Crystal record: Ru6Al2GaB6 (C2/m)

Ru6Al2GaB6 was modelled from Fe2AlB2 (Cmmm) by replacing 33.3% of the Al by Ga in an ordered pattern, then replacing Fe by Ru.

Structure relaxed by PBEsol in the program Quantum ESPRESSO. Relaxed separately: the machine-learned potential SevenNet-0.

Computing times, on virtual CPUs of a shared Intel Xeon server
Method | k-points | One run
PBEsol (Quantum ESPRESSO) | 8×6×6 | 2.9 min on 16 CPUs
r2SCAN (GPAW) | 8×6×6 | not given
SevenNet-0 | n/a | under 1 s on 1 CPU
PBEsol+DMFT (w2dynamics) | 8×6×6 | not given
One run is the wall time to compute the 15-atom cell from scratch, at fixed geometry with those k-points, plus any analysis of its bands, orbitals and charges, which differs between methods. DMFT's k-points and times are for primitive cells, which can have fewer atoms, and one run covers its bands and all the iterations of its loop.

The density of states is a broadened average over interpolated bands, and can be 20% or more from the value at the Fermi level itself.

Method | Formation energy (eV/atom) | Volume per atom (Å³) | Density of states within 0.4 eV of E_F (states/eV per atom)
PBEsol | −0.331 | 10.45 | 0.33
SevenNet-0 | −0.370 | 10.63 | n/a

It has no band gap in PBEsol, and the states at the Fermi level are mainly Ru d. Dynamical mean-field theory (PBEsol+DMFT in w2dynamics; U = 4.7 eV and J = 0.62 eV on Ru d) describes the paramagnet at 600 K. Such results depend on U and J. The paramagnet is a Fermi liquid. It has a mass enhancement of 1.1 and no large unscreened d moment.

At 0 K, SevenNet-0 finds it unstable, with imaginary vibration at the zone centre (down to 49i cm⁻¹).

data_Ru6Al2GaB6
_symmetry_space_group_name_H-M 'C2/m'
_symmetry_Int_Tables_number 12
_cell_length_a 6.3
_cell_length_b 12.804
_cell_length_c 4.044
_cell_angle_alpha 90
_cell_angle_beta 105.96
_cell_angle_gamma 90
loop_
_atom_site_label
_atom_site_fract_x
_atom_site_fract_y
_atom_site_fract_z
B1 0.3339 0.2908 0.1658
B2 0 0.2874 0.5
Ga1 0 0.5 0.5
Al1 0.1665 0 0.8319
Ru1 0 0.3558 0
Ru2 0.1671 0.1415 0.3338